Crystal record: Ga2Al2SbAs3 (Amm2)

This crystal was derived from Ga2Al2PAs3 (Amm2; itself made from AlAs by substitution) by replacing P by Sb.

Our DFT code relaxed the cell in PBEsol, with our DFT code's soft PAW datasets, plane waves to 420 eV, Gaussian smearing of 0.02 eV. That geometry also served for the hybrid HSE06 (our DFT code) and r2SCAN+D3(BJ) (GPAW). A copy was also relaxed with the machine-learned potential PET-MAD-S 1.6+D3(BJ).

Computing times, on virtual CPUs of a shared Intel Xeon (Granite Rapids) server
Method | k-points | One run
PBEsol (our DFT code) | 7×4×4 | 64 s on 1 CPU
r2SCAN+D3(BJ) (GPAW) | 7×4×4 | not given
HSE06 (our DFT code) | 4×3×3 | 5.5 min on 1 CPU
PET-MAD-S 1.6+D3(BJ) | n/a | under 1 s on 1 CPU
One run is the wall time to compute the 8-atom cell from scratch, at fixed geometry with those k-points, plus any analysis of its bands, orbitals and charges, which differs between methods.

The crystal is orthorhombic (Amm2). Its primitive cell in fractional coordinates:
a, b, c = 4.092, 7.088, 7.088 Å; α, β, γ = 70.6°, 90°, 90°
Al 0.5 0.4881 0.4881
Al 0.5 0.0021 0.0021
Sb 0 0.6248 0.6248
Ga 0 0.496 0.0125
Ga 0 0.0125 0.496
As 0.5 0.6272 0.1231
As 0 0.1263 0.1263
As 0.5 0.1231 0.6272

Ga has 3 As at 2.47 to 2.48 and 1 Sb at 2.59 Å.

Property | Method and value
Band gap (eV) | PBEsol gives 0.31, HSE06 gives 1.11, r2SCAN+D3(BJ) gives 0.75
Formation energy (eV/atom) | PBEsol gives −0.280, PET-MAD-S 1.6+D3(BJ) gives −0.413
Volume per atom (Å³) | PBEsol gives 24.24, PET-MAD-S 1.6+D3(BJ) gives 24.03
Bulk modulus (GPa) | PBEsol gives 65, PET-MAD-S 1.6+D3(BJ) gives 65
Harmonic-mean electron mass (m_e) | PBEsol gives 0.057, r2SCAN+D3(BJ) gives 0.152
Harmonic-mean hole mass (m_e) | PBEsol gives 0.11, r2SCAN+D3(BJ) gives 0.18

In PBEsol the gap is direct; the valence edge is mainly Sb p and As p; the conduction edge is mainly Ga s and As s.

At 0 K, PBEsol finds no imaginary vibration at the zone centre.